Relaxed structures: Fe2Ni5

Films of Fe2Ni5 were cut with (001), (100) or (110) faces. Each has the bulk's composition, and bare surfaces. Indices refer to the conventional cell of the ordered crystal (C2/c). On the hexagonal axes of the simpler crystal in which Fe and Ni aren't told apart, (001) is of the type {11-23}, (100) is of the type {11-24} and (110) is of the type {31-42}. The in-plane lattice was held at the bulk's, and all atoms relaxed.

Fe2Ni5 (C2/c), spin-polarized, relaxed in PBEsol:
{"group": "C2/c", "cell": {"a": 10.953, "b": 4.271, "c": 6.376, "beta": 93.39}, "sites": [["Fe", "8f", 0.0743, 0.1702, 0.1067], ["Ni", "4e", 0, 0.3285, 0.75], ["Ni", "8f", 0.1414, 0.3311, 0.464], ["Ni", "8f", 0.2134, 0.1694, 0.8203]]}

The (001) surface of Fe2Ni5 (C2/c), 12.7 Å film, spin-polarized, relaxed in r2SCAN:
28
Lattice="4.2904 0 0 -2.1452 5.5474 0 0 0 25.2707" pbc="T T F"
Ni 2.918 1.527 6.61
Fe 1.365 4.703 6.965
Ni 0.759 2.406 7.395
Ni 1.372 0.086 7.761
Ni 2.879 3.312 8.241
Fe 3.552 0.984 8.771
Ni 0.72 4.142 9.166
Ni 1.426 1.781 9.668
Fe -1.382 4.922 10.081
Ni -0.723 2.623 10.581
Ni 2.901 0.274 11.031
Ni 1.416 3.493 11.476
Fe 0.756 1.184 11.945
Ni -0.738 4.344 12.405
Ni 2.883 1.967 12.866
Fe 1.389 5.127 13.325
Ni 0.729 2.817 13.795
Ni 1.389 0.489 14.239
Ni -1.422 3.688 14.689
Fe 3.528 1.388 15.19
Ni 0.719 4.53 15.602
Ni 1.425 2.169 16.105
Fe -1.407 5.327 16.499
Ni -0.734 2.999 17.03
Ni 2.918 0.677 17.51
Ni 1.387 3.905 17.876
Fe 0.78 1.608 18.306
Ni -0.773 4.784 18.661

The (001) surface of Fe2Ni5 (C2/c), 12.7 Å film, spin-polarized, relaxed in PBEsol:
28
Lattice="4.271 0 0 -2.1355 5.4767 0 0 0 25.2707" pbc="T T F"
Ni 2.879 1.529 6.668
Fe 1.393 4.7 7.034
Ni 0.731 2.386 7.437
Ni 1.371 0.079 7.814
Ni 2.869 3.276 8.288
Fe 3.553 0.963 8.804
Ni 0.71 4.093 9.208
Ni 1.429 1.75 9.693
Fe -1.403 4.889 10.113
Ni -0.717 2.596 10.605
Ni 2.874 0.277 11.05
Ni 1.416 3.451 11.491
Fe 0.729 1.154 11.956
Ni -0.72 4.293 12.403
Ni 2.855 1.937 12.868
Fe 1.407 5.076 13.315
Ni 0.719 2.779 13.779
Ni 1.397 0.477 14.221
Ni 2.853 3.634 14.666
Fe 3.539 1.341 15.158
Ni 0.706 4.48 15.577
Ni 1.425 2.137 16.063
Fe -1.418 5.267 16.466
Ni -0.733 2.954 16.983
Ni 2.9 0.674 17.457
Ni 1.404 3.844 17.833
Fe 0.742 1.53 18.237
Ni -0.744 4.701 18.603

The (100) surface of Fe2Ni5 (C2/c), 10.9 Å film, spin-polarized, relaxed in r2SCAN:
28
Lattice="4.2904 0 0 0 6.4458 0 0 0 23.134" pbc="T T F"
Ni 2.922 1.036 6.531
Ni 1.368 4.259 6.531
Ni 0.78 0.037 7.319
Ni 3.51 3.26 7.319
Fe 1.358 2.275 7.863
Fe 2.933 5.498 7.863
Ni 3.532 1.303 8.801
Ni 0.759 4.526 8.801
Fe 1.397 0.335 9.644
Fe 2.894 3.558 9.644
Ni 0.737 2.582 10.364
Ni 3.554 5.805 10.364
Ni 2.874 1.599 11.165
Ni 1.417 4.822 11.165
Ni 0.729 0.642 11.969
Ni 3.562 3.865 11.969
Ni 1.408 2.882 12.77
Ni 2.882 6.105 12.77
Fe 3.542 1.907 13.49
Fe 0.749 5.13 13.49
Ni 1.387 0.939 14.333
Ni 2.904 4.162 14.333
Fe 0.787 3.189 15.271
Fe 3.503 6.412 15.271
Ni 2.925 2.204 15.815
Ni 1.365 5.427 15.815
Ni 0.777 1.205 16.603
Ni 3.513 4.428 16.603

The (100) surface of Fe2Ni5 (C2/c), 10.9 Å film, spin-polarized, relaxed in PBEsol:
28
Lattice="4.271 0 0 0 6.3759 0 0 0 23.134" pbc="T T F"
Ni 2.866 0.995 6.596
Ni 1.405 4.183 6.596
Ni 0.741 0.023 7.349
Ni 3.53 3.211 7.349
Fe 1.378 2.236 7.938
Fe 2.893 5.424 7.938
Ni 3.529 1.283 8.833
Ni 0.741 4.471 8.833
Fe 1.412 0.313 9.651
Fe 2.859 3.501 9.651
Ni 0.721 2.541 10.371
Ni 3.55 5.729 10.371
Ni 2.858 1.581 11.168
Ni 1.413 4.769 11.168
Ni 0.722 0.636 11.966
Ni 3.549 3.824 11.966
Ni 1.414 2.864 12.763
Ni 2.857 6.052 12.763
Fe 3.547 1.904 13.483
Fe 0.724 5.092 13.483
Ni 1.394 0.934 14.301
Ni 2.877 4.122 14.301
Fe 0.757 3.169 15.196
Fe 3.514 6.357 15.196
Ni 2.877 2.194 15.785
Ni 1.394 5.382 15.785
Ni 0.73 1.222 16.538
Ni 3.541 4.41 16.538

The (110) surface of Fe2Ni5 (C2/c), 8.0 Å film, spin-polarized, relaxed in r2SCAN:
28
Lattice="6.4458 -0.0092 0 -0.3356 5.9383 0 0 0 20.738" pbc="T T F"
Ni -0.041 3.415 6.675
Ni 4.165 2.405 6.926
Ni 4.485 4.814 7.19
Fe 2.247 3.802 7.336
Ni 2.934 0.344 7.686
Fe 0.324 5.453 7.93
Ni 1.011 1.88 8.199
Ni 5.189 0.888 8.527
Fe 5.485 3.271 8.798
Ni 3.207 2.362 9.115
Fe 3.52 4.854 9.39
Ni 1.284 3.856 9.653
Ni 1.915 0.356 9.915
Ni 5.784 5.305 10.227
Ni -0.003 1.847 10.511
Ni 4.201 0.857 10.823
Ni 4.498 3.295 11.085
Fe 2.261 2.297 11.348
Ni 2.574 4.789 11.623
Fe 0.296 3.88 11.94
Ni 0.928 0.325 12.211
Ni 4.77 5.271 12.539
Fe 5.457 1.698 12.808
Ni 3.183 0.869 13.052
Fe 3.535 3.349 13.402
Ni 1.297 2.337 13.548
Ni 1.617 4.747 13.812
Ni 5.822 3.736 14.063

The (110) surface of Fe2Ni5 (C2/c), 8.0 Å film, spin-polarized, relaxed in PBEsol:
28
Lattice="6.3759 0 0 -0.3236 5.8694 0 0 0 20.738" pbc="T T F"
Ni -0.007 3.415 6.679
Ni 4.145 2.405 6.955
Ni 4.446 4.81 7.156
Fe 2.244 3.788 7.385
Ni 2.884 0.376 7.678
Fe 0.321 5.369 7.963
Ni 0.989 1.868 8.205
Ni 5.131 0.89 8.534
Fe 5.418 3.273 8.783
Ni 3.177 2.354 9.144
Fe 3.487 4.812 9.355
Ni 1.271 3.811 9.661
Ni 1.893 0.356 9.913
Ni 5.729 5.24 10.242
Ni 0 1.837 10.496
Ni 4.16 0.851 10.825
Ni 4.457 3.267 11.077
Fe 2.242 2.265 11.383
Ni 2.551 4.723 11.594
Fe 0.311 3.804 11.955
Ni 0.922 0.317 12.203
Ni 4.739 5.209 12.533
Fe 5.408 1.709 12.775
Ni 3.168 0.832 13.06
Fe 3.485 3.289 13.353
Ni 1.283 2.267 13.582
Ni 1.584 4.672 13.783
Ni 5.735 3.662 14.059
